Relaxed structures: Pt5S4Se6

One point defect at a time was put into Pt5S4Se6: S vacancy (site 2 of 2); Se-on-Pt antisite (site 1 of 3); S interstitial. The perfect cell has 45 atoms. Its lattice was held, and the atoms relaxed.

Pt5S4Se6 (P-3m1), relaxed in r2SCAN+D3(BJ):
{"group": "P-3m1", "cell": {"a": 3.651, "c": 26.158}, "sites": [["Pt", "1a", 0, 0, 0], ["Pt", "2c", 0, 0, 0.211], ["Pt", "2c", 0, 0, 0.4079], ["S", "2d", "1/3", "2/3", 0.363], ["S", "2d", "1/3", "2/3", 0.5474], ["Se", "2d", "1/3", "2/3", 0.1598], ["Se", "2d", "1/3", "2/3", 0.7379], ["Se", "2d", "1/3", "2/3", 0.9488]]}

Pt5S4Se6 (P-3m1), relaxed in rVV10:
{"group": "P-3m1", "cell": {"a": 3.739, "c": 25.67}, "sites": [["Pt", "1a", 0, 0, 0], ["Pt", "2c", 0, 0, 0.2095], ["Pt", "2c", 0, 0, 0.4068], ["S", "2d", "1/3", "2/3", 0.3605], ["S", "2d", "1/3", "2/3", 0.547], ["Se", "2d", "1/3", "2/3", 0.1564], ["Se", "2d", "1/3", "2/3", 0.7376], ["Se", "2d", "1/3", "2/3", 0.9469]]}

A neutral S vacancy (site 2 of 2) in Pt5S4Se6 (P-3m1), 45-atom cell, relaxed in r2SCAN+D3(BJ):
{"group": "P31m", "cell": {"a": 6.324, "c": 26.158}, "sites": [["Pt", "3c", 0, 0.3307, 0.5948], ["Pt", "3c", 0, 0.3333, 0.2126], ["Pt", "3c", 0, 0.3334, 0.9978], ["Pt", "3c", 0, 0.3337, 0.7837], ["Pt", "3c", 0, 0.3338, 0.4121], ["S", "1a", 0, 0, 0.3677], ["S", "2b", "1/3", "2/3", 0.3672], ["S", "2b", "1/3", "2/3", 0.55], ["S", "3c", 0, 0.6691, 0.4572], ["S", "3c", 0, 0.6807, 0.637], ["Se", "1a", 0, 0, 0.1613], ["Se", "1a", 0, 0, 0.7318], ["Se", "1a", 0, 0, 0.9464], ["Se", "2b", "1/3", "2/3", 0.1613], ["Se", "2b", "1/3", "2/3", 0.7331], ["Se", "2b", "1/3", "2/3", 0.9465], ["Se", "3c", 0, 0.6666, 0.0491], ["Se", "3c", 0, 0.6668, 0.2637], ["Se", "3c", 0, 0.6668, 0.8351]]}

A neutral S vacancy (site 2 of 2) in Pt5S4Se6 (P-3m1), 45-atom cell, relaxed in rVV10:
{"group": "P31m", "cell": {"a": 6.477, "c": 25.67}, "sites": [["Pt", "3c", 0, 0.3302, 0.5947], ["Pt", "3c", 0, 0.3334, 0.2104], ["Pt", "3c", 0, 0.3335, 0.9987], ["Pt", "3c", 0, 0.3338, 0.4094], ["Pt", "3c", 0, 0.3341, 0.7875], ["S", "1a", 0, 0, 0.3638], ["S", "2b", "1/3", "2/3", 0.3632], ["S", "2b", "1/3", "2/3", 0.5489], ["S", "3c", 0, 0.6686, 0.4561], ["S", "3c", 0, 0.6854, 0.6384], ["Se", "1a", 0, 0, 0.1573], ["Se", "1a", 0, 0, 0.7332], ["Se", "1a", 0, 0, 0.9453], ["Se", "2b", "1/3", "2/3", 0.1573], ["Se", "2b", "1/3", "2/3", 0.7349], ["Se", "2b", "1/3", "2/3", 0.9456], ["Se", "3c", 0, 0.6667, 0.2635], ["Se", "3c", 0, 0.6667, 0.0518], ["Se", "3c", 0, 0.6677, 0.8406]]}

A neutral Se-on-Pt antisite (site 1 of 3) in Pt5S4Se6 (P-3m1), 45-atom cell, relaxed in r2SCAN+D3(BJ):
{"group": "P31m", "cell": {"a": 6.324, "c": 26.158}, "sites": [["Pt", "1a", 0, 0, 0.0029], ["Pt", "1a", 0, 0, 0.2116], ["Pt", "1a", 0, 0, 0.4067], ["Pt", "1a", 0, 0, 0.5892], ["Pt", "2b", "1/3", "2/3", 0.0025], ["Pt", "2b", "1/3", "2/3", 0.2115], ["Pt", "2b", "1/3", "2/3", 0.4067], ["Pt", "2b", "1/3", "2/3", 0.5894], ["Pt", "2b", "1/3", "2/3", 0.7897], ["S", "3c", 0, 0.333, 0.6343], ["S", "3c", 0, 0.3333, 0.4514], ["S", "3c", 0, 0.6665, 0.5448], ["S", "3c", 0, 0.6667, 0.3619], ["Se", "1a", 0, 0, 0.7898], ["Se", "3c", 0, 0.3334, 0.2625], ["Se", "3c", 0, 0.3338, 0.0537], ["Se", "3c", 0, 0.3484, 0.8446], ["Se", "3c", 0, 0.6541, 0.7353], ["Se", "3c", 0, 0.6667, 0.1603], ["Se", "3c", 0, 0.6675, 0.9513]]}

A neutral Se-on-Pt antisite (site 1 of 3) in Pt5S4Se6 (P-3m1), 45-atom cell, relaxed in rVV10:
{"group": "P31m", "cell": {"a": 6.477, "c": 25.67}, "sites": [["Pt", "1a", 0, 0, 0.0028], ["Pt", "1a", 0, 0, 0.21], ["Pt", "1a", 0, 0, 0.4057], ["Pt", "1a", 0, 0, 0.5904], ["Pt", "2b", "1/3", "2/3", 0.0024], ["Pt", "2b", "1/3", "2/3", 0.21], ["Pt", "2b", "1/3", "2/3", 0.4058], ["Pt", "2b", "1/3", "2/3", 0.5906], ["Pt", "2b", "1/3", "2/3", 0.7911], ["S", "3c", 0, 0.3332, 0.6371], ["S", "3c", 0, 0.3334, 0.452], ["S", "3c", 0, 0.6666, 0.5446], ["S", "3c", 0, 0.6666, 0.3596], ["Se", "1a", 0, 0, 0.7906], ["Se", "3c", 0, "1/3", 0.2629], ["Se", "3c", 0, 0.3335, 0.0554], ["Se", "3c", 0, 0.3482, 0.8478], ["Se", "3c", 0, 0.6524, 0.7345], ["Se", "3c", 0, 0.6666, 0.1571], ["Se", "3c", 0, 0.6671, 0.9492]]}

A neutral S interstitial in Pt5S4Se6 (P-3m1), 45-atom cell, relaxed in r2SCAN+D3(BJ):
46
Lattice="0 6.3236 0 -5.4764 -3.1618 0 0 0 26.1576" pbc="T T T"
Se -0.171 1.867 0.985
Se -1.665 5.029 0.985
Se -3.656 2.756 1.185
S -3.656 0.735 1.823
Se -3.656 -1.947 4.499
Se -1.816 1.219 4.513
Se -0.021 4.381 4.513
Pt -3.656 0.162 5.846
Pt -0.004 0.161 5.862
Pt -1.833 3.323 5.862
Se -1.834 -0.893 7.174
Se -3.656 2.256 7.179
Se -0.002 2.269 7.174
S -3.656 -2.035 9.645
S -1.83 1.127 9.646
S -0.006 4.289 9.646
Pt -3.656 0.069 10.812
Pt -0.006 0.069 10.813
Pt -1.831 3.231 10.813
S -1.831 -0.988 11.978
S -3.656 2.173 11.978
S -0.006 2.174 11.978
S -3.656 -2.111 14.309
S -1.831 1.05 14.31
S -0.005 4.212 14.31
Pt -3.656 -0.007 15.475
Pt -1.831 3.155 15.474
Pt -0.006 6.317 15.474
S -3.656 2.098 16.642
S -0.006 2.097 16.642
S -1.83 5.259 16.642
Se -1.837 0.961 19.115
Se -3.656 4.131 19.107
Se 0 4.123 19.115
Pt -3.656 -0.097 20.45
Pt -1.832 3.07 20.435
Pt -0.005 6.232 20.435
Se -3.656 2.013 21.772
Se -0.019 2.008 21.776
Se -1.818 5.17 21.776
Se -3.656 4.077 24.319
Se -5.354 0.831 24.504
Se -1.959 0.831 24.504
Pt -1.823 3.014 25.713
Pt -0.014 6.176 25.713
Pt -3.656 -0.353 25.927

A neutral S interstitial in Pt5S4Se6 (P-3m1), 45-atom cell, relaxed in rVV10:
46
Lattice="0 6.4768 0 -5.6091 -3.2384 0 0 0 25.6695" pbc="T T T"
Se -0.164 1.924 1.015
Se -1.717 5.162 1.015
Se -3.745 2.821 1.221
S -3.745 0.739 1.826
Se -3.745 -1.982 4.345
Se -1.855 1.256 4.361
Se -0.026 4.494 4.361
Pt -3.745 0.173 5.714
Pt -0.003 0.172 5.728
Pt -1.878 3.41 5.728
Se -1.878 -0.908 7.056
Se -3.745 2.318 7.064
Se -0.003 2.33 7.056
S -3.745 -2.077 9.412
S -1.876 1.163 9.413
S -0.005 4.401 9.413
Pt -3.745 0.077 10.591
Pt -0.006 0.078 10.592
Pt -1.875 3.316 10.592
S -1.875 -1.006 11.769
S -3.745 2.231 11.77
S -0.006 2.232 11.769
S -1.876 1.071 14.03
S -3.745 4.309 14.029
S -0.005 4.309 14.03
Pt -3.745 -0.014 15.208
Pt -1.875 3.225 15.208
Pt -0.006 6.463 15.208
S -3.745 2.14 16.387
S -0.005 2.14 16.386
S -1.876 5.378 16.386
Se -1.879 0.976 18.739
Se -3.745 4.217 18.732
Se -0.002 4.215 18.739
Pt -3.745 -0.113 20.088
Pt -1.875 3.133 20.08
Pt -0.006 6.372 20.08
Se -3.745 2.043 21.434
Se -0.016 2.045 21.437
Se -1.866 5.284 21.437
Se -3.745 4.163 23.813
Se -5.501 0.868 23.99
Se -1.989 0.868 23.99
Pt -1.866 3.092 25.23
Pt -0.015 6.33 25.23
Pt -3.745 -0.357 25.41
